Relaxed structures: Ca2AuAg

In Ca2AuAg, one Au atom in 8 was replaced by Cu, Pd or Pb. All runs used one cell of 32 atoms, in which the atoms and the lattice relaxed.

Ca2AuAg (Fm-3m), relaxed in HSE06:
{"group": "Fm-3m", "cell": {"a": 7.374}, "sites": [["Ag", "4a", 0, 0, 0], ["Au", "4b", 0, 0, 0.5], ["Ca", "8c", 0.25, 0.25, 0.25]]}

Cu substituting for Au in Ca2AuAg (Fm-3m), 1 in 8, relaxed in r2SCAN:
{"group": "Fm-3m", "cell": {"a": 14.539}, "sites": [["Ag", "8c", 0.25, 0.25, 0.25], ["Ag", "24e", 0, 0, 0.2516], ["Au", "4a", 0, 0, 0], ["Au", "24d", 0, 0.25, 0.25], ["Ca", "32f", 0.1249, 0.1249, 0.1249], ["Ca", "32f", 0.125, 0.125, 0.375], ["Cu", "4b", 0, 0, 0.5]]}

Cu substituting for Au in Ca2AuAg (Fm-3m), 1 in 8, relaxed in PBEsol:
{"group": "Fm-3m", "cell": {"a": 14.385}, "sites": [["Ag", "8c", 0.25, 0.25, 0.25], ["Ag", "24e", 0, 0, 0.2511], ["Au", "4a", 0, 0, 0], ["Au", "24d", 0, 0.25, 0.25], ["Ca", "32f", 0.1249, 0.1249, 0.3751], ["Ca", "32f", 0.125, 0.125, 0.125], ["Cu", "4b", 0, 0, 0.5]]}

Cu substituting for Au in Ca2AuAg (Fm-3m), 1 in 8, relaxed in r2SCAN+SOC:
{"group": "Fm-3m", "cell": {"a": 14.513}, "sites": [["Ag", "8c", 0.25, 0.25, 0.25], ["Ag", "24e", 0, 0, 0.2518], ["Au", "4a", 0, 0, 0], ["Au", "24d", 0, 0.25, 0.25], ["Ca", "32f", 0.1249, 0.1249, 0.1249], ["Ca", "32f", 0.1254, 0.1254, 0.3746], ["Cu", "4b", 0, 0, 0.5]]}

Cu substituting for Au in Ca2AuAg (Fm-3m), 1 in 8, relaxed in HSE06:
{"group": "Fm-3m", "cell": {"a": 14.749}, "sites": [["Ag", "8c", 0.25, 0.25, 0.25], ["Ag", "24e", 0, 0, 0.2517], ["Au", "4a", 0, 0, 0], ["Au", "24d", 0, 0.25, 0.25], ["Ca", "32f", 0.1248, 0.1248, 0.1248], ["Ca", "32f", 0.1255, 0.1255, 0.3745], ["Cu", "4b", 0, 0, 0.5]]}

Pd substituting for Au in Ca2AuAg (Fm-3m), 1 in 8, relaxed in r2SCAN:
{"group": "Fm-3m", "cell": {"a": 14.532}, "sites": [["Ag", "8c", 0.25, 0.25, 0.25], ["Ag", "24e", 0, 0, 0.2508], ["Au", "4a", 0, 0, 0], ["Au", "24d", 0, 0.25, 0.25], ["Ca", "32f", 0.1242, 0.1242, 0.3758], ["Ca", "32f", 0.1253, 0.1253, 0.1253], ["Pd", "4b", 0, 0, 0.5]]}

Pd substituting for Au in Ca2AuAg (Fm-3m), 1 in 8, relaxed in PBEsol:
{"group": "Fm-3m", "cell": {"a": 14.379}, "sites": [["Ag", "8c", 0.25, 0.25, 0.25], ["Ag", "24e", 0, 0, 0.2506], ["Au", "4a", 0, 0, 0], ["Au", "24d", 0, 0.25, 0.25], ["Ca", "32f", 0.1241, 0.1241, 0.3759], ["Ca", "32f", 0.1253, 0.1253, 0.1253], ["Pd", "4b", 0, 0, 0.5]]}

Pd substituting for Au in Ca2AuAg (Fm-3m), 1 in 8, relaxed in r2SCAN+SOC:
{"group": "Fm-3m", "cell": {"a": 14.505}, "sites": [["Ag", "8c", 0.25, 0.25, 0.25], ["Ag", "24e", 0, 0, 0.2509], ["Au", "4a", 0, 0, 0], ["Au", "24d", 0, 0.25, 0.25], ["Ca", "32f", 0.1245, 0.1245, 0.3755], ["Ca", "32f", 0.1253, 0.1253, 0.1253], ["Pd", "4b", 0, 0, 0.5]]}

Pd substituting for Au in Ca2AuAg (Fm-3m), 1 in 8, relaxed in HSE06:
{"group": "Fm-3m", "cell": {"a": 14.73}, "sites": [["Ag", "8c", 0.25, 0.25, 0.25], ["Ag", "24e", 0, 0, 0.2504], ["Au", "4a", 0, 0, 0], ["Au", "24d", 0, 0.25, 0.25], ["Ca", "32f", 0.1239, 0.1239, 0.3761], ["Ca", "32f", 0.1253, 0.1253, 0.1253], ["Pd", "4b", 0, 0, 0.5]]}

Pb substituting for Au in Ca2AuAg (Fm-3m), 1 in 8, relaxed in r2SCAN:
{"group": "Fm-3m", "cell": {"a": 14.625}, "sites": [["Ag", "8c", 0.25, 0.25, 0.25], ["Ag", "24e", 0, 0, 0.2519], ["Au", "4a", 0, 0, 0], ["Au", "24d", 0, 0.25, 0.25], ["Ca", "32f", 0.1243, 0.1243, 0.1243], ["Ca", "32f", 0.1281, 0.1281, 0.3719], ["Pb", "4b", 0, 0, 0.5]]}

Pb substituting for Au in Ca2AuAg (Fm-3m), 1 in 8, relaxed in PBEsol:
{"group": "Fm-3m", "cell": {"a": 14.468}, "sites": [["Ag", "8c", 0.25, 0.25, 0.25], ["Ag", "24e", 0, 0, 0.2528], ["Au", "4a", 0, 0, 0], ["Au", "24d", 0, 0.25, 0.25], ["Ca", "32f", 0.1241, 0.1241, 0.1241], ["Ca", "32f", 0.1283, 0.1283, 0.3717], ["Pb", "4b", 0, 0, 0.5]]}

Pb substituting for Au in Ca2AuAg (Fm-3m), 1 in 8, relaxed in r2SCAN+SOC:
{"group": "Fm-3m", "cell": {"a": 14.588}, "sites": [["Ag", "8c", 0.25, 0.25, 0.25], ["Ag", "24e", 0, 0, 0.2518], ["Au", "4a", 0, 0, 0], ["Au", "24d", 0, 0.25, 0.25], ["Ca", "32f", 0.1243, 0.1243, 0.1243], ["Ca", "32f", 0.1283, 0.1283, 0.3717], ["Pb", "4b", 0, 0, 0.5]]}

Pb substituting for Au in Ca2AuAg (Fm-3m), 1 in 8, relaxed in HSE06:
{"group": "Fm-3m", "cell": {"a": 14.814}, "sites": [["Ag", "8c", 0.25, 0.25, 0.25], ["Ag", "24e", 0, 0, 0.2516], ["Au", "4a", 0, 0, 0], ["Au", "24d", 0, 0.25, 0.25], ["Ca", "32f", 0.1243, 0.1243, 0.1243], ["Ca", "32f", 0.1275, 0.1275, 0.3725], ["Pb", "4b", 0, 0, 0.5]]}
